V6BC3 (P-3m1)

The starting structure is that of Ta3C2 (P-3m1), with Ta replaced by V, and the C on one of its sites replaced by B.

Method
VASP relaxed the atoms and the lattice in PBE, with PBE PAW potentials (B, C, V_pv), a 520 eV cutoff, Gaussian smearing of 0.1 eV and 10×10×1 k-points along the computed cell's own vectors. The spins are collinear and spin–orbit coupling is left out, so no moment has an orbital part. An atom's moment is the part within a sphere round it, so the atoms' moments needn't add up to the cell's.

Computing times, on virtual CPUs of a shared Intel Xeon server
Method | k-points | Work | Runs | Total CPU time
PBE (VASP) | 10×10×1 | 1 cell of 20 atoms, relaxed | 4 | 1.8 h
A total includes any relaxation, mostly from another method's geometry, and further runs for band edges, spin states, other properties or references, whose cells and meshes can differ.

A machine-learned potential finds that the relaxed structure, once disturbed, distorts and gains about 9 meV per atom or more. The PBE formation energy is against the pure elements, each relaxed by the same method, and has no fitted corrections. In a test on known compounds, such values lay typically 0.05 eV per atom from measured enthalpies, and over 0.18 in one case of ten. It doesn't show whether the crystal is stable against other compounds.

Structure
The crystal is trigonal, P-3m1 (No. 164), with a = 2.942 Å, c = 27.656 Å. These and the sites are of the conventional cell, and the computed one has 20 atoms.

Element | Site | Position | Spin moment in PBE (μB)
B | 2c | 0, 0, 0.4193 | 0.00
C | 2d | 1/3, 2/3, 0.0813 | 0.00
C | 2d | 1/3, 2/3, 0.2405 | 0.00
C | 2d | 2/3, 1/3, 0.3292 | 0.00
V | 2c | 0, 0, 0.1208 | 0.00
V | 2d | 2/3, 1/3, 0.2026 | 0.00
V | 2d | 2/3, 1/3, 0.4626 | 0.00
V | 2c | 0, 0, 0.2859 | 0.00
V | 2d | 2/3, 1/3, 0.0407 | 0.00
V | 2d | 1/3, 2/3, 0.3711 | 0.00

Results
Property | Method and value
Net spin moment of the 20-atom cell | PBE gives 0.01 μB
Formation energy | PBE gives −0.415 eV/atom
Volume | PBE gives 10.36 Å³ per atom

In PBE the state given has no atom with a moment of 0.1 μB or more, and no gap or one of under 0.1 eV. Its spins started with sizes of 2.5 μB on V. The crystal was first relaxed from a start with parallel spins, and two other patterns of signs were then tried at that geometry. Both ended with much the same moments as the first. An order that wasn't tried may lie lower. The relaxation kept the symmetry of the atoms and their starting spins. Any distortions of under 0.02 Å were then averaged out.